Relaxed structures: SnGe4STe4

One point defect at a time was put into SnGe4STe4: Ge vacancy (next to 3 Te); Te vacancy (site 1 of 4). The perfect cell has 30 atoms. Its lattice was held, and the atoms relaxed.

A neutral Ge vacancy (next to 3 Te) in SnGe4STe4 (Cm), 30-atom cell, relaxed in PBE (GPAW):
29
Lattice="3.8437 6.3049 -0.0281 -3.8437 6.3049 0.0281 -1.9005 0 17.1272" pbc="T T T"
Te -2.145 4.094 1.615
Te 1.559 6.305 1.598
Te -2.145 8.516 1.615
Ge -1.286 2.021 3.286
Ge -1.286 10.589 3.286
Te 0.418 4.199 5.071
Te -3.488 6.305 5.128
Te 0.418 8.411 5.071
Ge 1.627 6.305 6.61
Ge -2.432 4.22 6.693
Ge -2.432 8.39 6.693
Te -0.746 2.075 8.539
Te -0.71 6.305 8.504
Te -0.746 10.535 8.539
Sn 0.365 4.206 10.343
Sn 0.365 8.403 10.343
Sn -3.318 6.305 10.425
Te 1.97 6.305 12.324
Te -1.893 4.169 12.355
Te -1.893 8.441 12.355
Ge -0.714 1.874 14.096
Ge -1.189 6.305 14.073
Ge -0.714 10.736 14.096
S -3.266 6.305 15.326
S -2.666 1.9 15.665
S -2.666 10.71 15.665
Ge -1.811 3.814 17.027
Ge -1.811 8.796 17.027
Ge 1.938 6.305 17.051

A neutral Te vacancy (site 1 of 4) in SnGe4STe4 (Cm), 30-atom cell, relaxed in PBE (GPAW):
29
Lattice="3.8437 6.3049 -0.0281 -3.8437 6.3049 0.0281 -1.9005 0 17.1272" pbc="T T T"
Ge -3.753 6.305 0.142
Te -2.293 4.285 1.558
Te -2.293 8.325 1.558
Te 1.696 6.305 1.685
Ge -1.233 6.305 3.263
Ge -1.188 2.098 3.404
Ge -1.188 10.512 3.404
Te -3.457 6.305 5.012
Te 0.446 4.237 5.07
Te 0.446 8.373 5.07
Ge -2.381 4.176 6.697
Ge -2.381 8.434 6.697
Ge 1.57 6.305 6.938
Te -0.719 2.15 8.447
Te -0.719 10.46 8.447
Te -0.779 6.305 8.515
Sn 0.611 4.487 10.423
Sn 0.611 8.123 10.423
Sn -4.112 6.305 10.514
Te -1.77 4.32 12.322
Te -1.77 8.29 12.322
Ge -0.781 6.305 14.02
Ge -0.782 2.341 14.069
Ge -0.782 10.269 14.069
S -3.031 2.596 15.414
S -3.031 10.014 15.414
S -2.701 6.305 15.538
Ge -1.986 4.321 16.891
Ge -1.986 8.289 16.891
